Monoclinic Cd2P2O7 from first principles

This crystal was modelled from Mn2V2O7 (C2/m) by replacing Mn by Cd, then replacing V by P.

The geometry is from PBE (420 eV cutoff) under symmetry constraints. Single-point runs followed with the hybrid HSE06. Values from the machine-learned potential PET-MAD-S 1.6 and r2SCAN follow a separate relaxation.

Computing times, on virtual CPUs of a shared Intel Xeon (Granite Rapids) server
Method | k-points | One run
PBE | 6×6×6 | 1.7 min on 1 CPU
r2SCAN | 6×6×6 | 77 s on 1 CPU
HSE06 | 3×3×4 | 2.1 min on 2 CPUs
PET-MAD-S 1.6 | n/a | under 1 s on 1 CPU
One run is the wall time to compute the 11-atom cell from scratch, at fixed geometry with those k-points, plus any analysis of its bands, orbitals and charges, which differs between methods.

The formation energy's elemental references include orthorhombic P.

The crystal is monoclinic (C2/m). Its primitive cell in extended XYZ format, in Å:
11
Lattice="3.4597 -4.514 0.0907 3.4597 4.514 0.0907 -1.0752 0 4.54" pbc="T T T"
O 0 0 0
O 2.301 0 0.982
O 3.543 0 3.739
O 0.76 1.284 3.371
O 5.084 1.284 1.351
O 5.084 -1.284 1.351
O 0.76 -1.284 3.371
P 0.488 0 4.176
P 5.356 0 0.546
Cd 2.922 -1.739 2.361
Cd 2.922 1.739 2.361

Cd has 6 O at 2.26 to 2.43 Å; P has 4 O at 1.54 to 1.61 Å.

Property | PBE | HSE06 | PET-MAD-S 1.6 | r2SCAN
Band gap (eV) | 2.90 | 4.66 | n/a | 3.74
Formation energy (eV/atom) | −1.886 | n/a | n/a | −2.124
Volume per atom (Å³) | 12.97 | n/a | 12.46 | 12.48
Bulk modulus (GPa) | 103 | n/a | 118 | n/a
Harmonic-mean electron mass (m_e) | 0.403 | n/a | n/a | 0.422
Harmonic-mean hole mass (m_e) | 1.63 | n/a | n/a | 1.47

In PBE the gap is indirect; the valence edge is mainly O p; the conduction edge is mainly Cd s and O s.

At 0 K, PBE finds no imaginary vibration at the zone centre.